Computed properties of BaSr7Si16 (Pm)

BaSr7Si16 was built from BaSi2 (Pnma) by replacing 87.5% of the Ba by Sr in an ordered pattern.

How was it computed?
r2SCAN: meta-GGA DFT (our DFT code), gave the structure
HSE06: hybrid DFT (Quantum ESPRESSO), at the r2SCAN geometry

Computing times, on virtual CPUs of a shared AMD EPYC server
Method | k-points | One run
r2SCAN (our DFT code) | 3×3×2 | 1.7 min on 1 CPU
HSE06 (Quantum ESPRESSO) | 1×2×1 | not given
One run is the wall time to compute the 24-atom cell from scratch, at fixed geometry with those k-points, plus any analysis of its bands, orbitals and charges, which differs between methods.

The HSE06 k-mesh misses a band edge, which was reached by a step of 0.28 eV along the r2SCAN bands.

Where are the atoms?
The crystal is monoclinic (Pm). Its primitive cell in POSCAR format:
BaSr7Si16
1.0
8.6815 0 -0.0072
0 6.5168 0
-0.0095 0 11.2137
Si Sr Ba
16 7 1
Direct
0.6966 0.25 0.9588
0.3025 0.75 0.035
0.798 0.75 0.4626
0.2049 0.25 0.5426
0.9169 0.25 0.0893
0.0779 0.75 0.9067
0.5745 0.75 0.5896
0.4305 0.25 0.4167
0.6877 0.0673 0.143
0.3057 0.9341 0.8515
0.8032 0.9335 0.6465
0.2033 0.0667 0.3585
0.2033 0.4333 0.3585
0.8032 0.5665 0.6465
0.3057 0.5659 0.8515
0.6877 0.4327 0.143
0.5166 0.25 0.6973
0.4865 0.75 0.3046
0.0129 0.25 0.8042
0.8465 0.25 0.4075
0.1568 0.75 0.5948
0.6541 0.75 0.9035
0.34 0.25 0.0936
0.9849 0.75 0.1945

What does the calculation predict?
Property | r2SCAN | HSE06
Band gap (eV) | 0.85 | 1.20
Formation energy (eV/atom) | −0.391 | n/a
Volume per atom (Å³) | 26.43 | n/a

In r2SCAN the gap is indirect; the valence edge is mainly Si p. PBEsol in our DFT code disagrees on the band gap, giving 0.49 eV.

What is known of its stability?
At 0 K, r2SCAN finds no imaginary vibration at the zone centre. Its r2SCAN energy of mixing from BaSi2 and SrSi2 in the Pnma structure is +11 meV/atom.